Relaxed structures: Sn2GeSi

The amount of As in Sn2GeSi was varied, by putting it in place of one Sn atom (next to 2 Ge and 2 Sn) in cells of 32, 16 and 8 atoms. In each cell the atoms and the lattice relaxed.

Sn2GeSi (Pmm2), relaxed in PBEsol (GPAW):
{"group": "Pmm2", "cell": {"a": 4.229, "b": 4.284, "c": 6.09}, "sites": [["Ge", "1b", 0, 0.5, 0.7295], ["Si", "1d", 0.5, 0.5, 0.5153], ["Sn", "1a", 0, 0, 0.9815], ["Sn", "1c", 0.5, 0, 0.2738]]}

As substituting for Sn (next to 2 Ge and 2 Sn) in Sn2GeSi (Pmm2), 6.25% As, relaxed in PBEsol (GPAW):
{"group": "Fmm2", "cell": {"a": 17.006, "b": 17.043, "c": 12.1}, "sites": [["As", "4a", 0, 0, 0.9913], ["Ge", "8c", 0, 0.121, 0.8677], ["Ge", "8c", 0, 0.1256, 0.3643], ["Ge", "16e", 0.2486, 0.1251, 0.3625], ["Si", "16e", 0.1229, 0.1251, 0.2567], ["Si", "16e", 0.1257, 0.1232, 0.7607], ["Sn", "4a", 0, 0, 0.4922], ["Sn", "8b", 0.25, 0.25, 0.4919], ["Sn", "8c", 0, 0.2487, 0.9922], ["Sn", "8d", 0.1215, 0, 0.1317], ["Sn", "8d", 0.1268, 0, 0.6361], ["Sn", "8d", 0.2486, 0, 0.9888], ["Sn", "16e", 0.1244, 0.2486, 0.6379]]}

As substituting for Sn (next to 2 Ge and 2 Sn) in Sn2GeSi (Pmm2), 6.25% As, relaxed in PBE (VASP):
{"group": "Fmm2", "cell": {"a": 17.258, "b": 17.337, "c": 12.328}, "sites": [["As", "4a", 0, 0, 0.9915], ["Ge", "8c", 0, 0.1211, 0.868], ["Ge", "8c", 0, 0.1255, 0.364], ["Ge", "16e", 0.2486, 0.125, 0.3624], ["Si", "16e", 0.1228, 0.1252, 0.2565], ["Si", "16e", 0.1258, 0.1232, 0.7605], ["Sn", "4a", 0, 0, 0.4921], ["Sn", "8b", 0.25, 0.25, 0.4919], ["Sn", "8c", 0, 0.249, 0.9924], ["Sn", "8d", 0.1217, 0, 0.1317], ["Sn", "8d", 0.1267, 0, 0.6364], ["Sn", "8d", 0.2488, 0, 0.9887], ["Sn", "16e", 0.1244, 0.2486, 0.6381]]}

As substituting for Sn (next to 2 Ge and 2 Sn) in Sn2GeSi (Pmm2), 12.5% As, relaxed in PBEsol (GPAW):
16
Lattice="0 -8.3969 0 -4.2616 -4.1984 -6.0723 4.2616 4.1984 -6.0723" pbc="T T T"
Sn 0 -4.198 -12.036
As 0 0 -12.008
Sn 0 -6.287 -7.736
Sn 0 -2.11 -7.736
Sn 0 -4.198 -5.954
Sn 0 0 -5.974
Ge -2.126 -8.397 -4.439
Ge -2.159 -4.198 -4.436
Ge 2.159 -4.198 -4.436
Ge 2.126 0 -4.439
Si -2.138 -10.477 -3.134
Si -2.138 -6.317 -3.134
Si 2.138 -2.08 -3.134
Si 2.138 2.08 -3.134
Sn 0 -6.351 -1.641
Sn 0 -2.046 -1.641

As substituting for Sn (next to 2 Ge and 2 Sn) in Sn2GeSi (Pmm2), 12.5% As, relaxed in PBE (VASP):
16
Lattice="0 -8.5371 0 -4.3347 -4.2686 -6.1745 4.3347 4.2686 -6.1745" pbc="T T T"
Sn 0 -4.269 -12.233
As 0 0 -12.215
Sn 0 -6.394 -7.867
Sn 0 -2.144 -7.867
Sn 0 -4.269 -6.06
Sn 0 0 -6.076
Ge -2.16 -8.537 -4.507
Ge -2.196 -4.269 -4.513
Ge 2.196 -4.269 -4.513
Ge 2.16 0 -4.507
Si -2.175 -10.652 -3.188
Si -2.175 -6.423 -3.188
Si 2.175 -2.114 -3.188
Si 2.175 2.114 -3.188
Sn 0 -6.455 -1.668
Sn 0 -2.082 -1.668

As substituting for Sn (next to 2 Ge and 2 Sn) in Sn2GeSi (Pmm2), 25% As, relaxed in PBEsol (GPAW):
8
Lattice="-4.2424 4.1929 0 4.2424 4.1929 0 0 -4.1929 -5.9972" pbc="T T T"
Sn 0 0 -5.878
As 0 4.193 -5.872
Ge -2.187 0 -4.384
Ge 2.187 0 -4.384
Si -2.121 2.096 -3.111
Si 2.121 2.096 -3.111
Sn 0 2.022 -1.623
Sn 0 6.364 -1.623

As substituting for Sn (next to 2 Ge and 2 Sn) in Sn2GeSi (Pmm2), 25% As, relaxed in PBE (VASP):
8
Lattice="-4.317 4.265 0 4.317 4.265 0 0 -4.265 -6.1054" pbc="T T T"
Sn 0 0 -5.982
As 0 4.265 -5.985
Ge -2.229 0 -4.461
Ge 2.229 0 -4.461
Si -2.158 2.133 -3.166
Si 2.158 2.133 -3.166
Sn 0 2.061 -1.653
Sn 0 6.469 -1.653
